Relaxed structures: MgPb

Films of MgPb were cut with (10-10) or (11-20) faces. Each has the bulk's composition, and bare surfaces. The in-plane lattice was held at the bulk's, and all atoms relaxed.

The (10-10) surface of MgPb (R-3m), 9.3 Å film, relaxed in PBE:
18
Lattice="3.5634 0 0 0 14.6972 0 0 0 21.2293" pbc="T T F"
Pb 1.782 12.293 6.509
Mg 1.782 4.903 7.104
Pb 0 2.489 7.511
Mg 0 9.894 7.454
Mg 1.782 0.012 8.383
Pb 1.782 7.516 8.466
Pb 0 12.237 9.528
Mg 0 4.974 9.808
Pb 1.782 2.45 10.615
Mg 1.782 9.798 10.615
Mg 0 14.622 11.422
Pb 0 7.359 11.702
Mg 1.782 4.887 12.846
Pb 1.782 12.081 12.764
Pb 0 2.41 13.718
Mg 0 9.703 13.775
Mg 1.782 14.693 14.125
Pb 1.782 7.303 14.72

The (11-20) surface of MgPb (R-3m), 8.9 Å film, relaxed in PBE:
10
Lattice="5.3135 -0.0001 0 -2.3896 5.6907 0 0 0 20.1268" pbc="T T F"
Pb 2.657 0 6.532
Mg -1.195 2.845 6.771
Mg 0 0 8.2
Pb 1.462 2.845 8.301
Pb 2.657 0 10.063
Mg -1.195 2.845 10.063
Pb 1.462 2.845 11.826
Mg 0 0 11.927
Mg -1.195 2.845 13.355
Pb 2.657 0 13.595
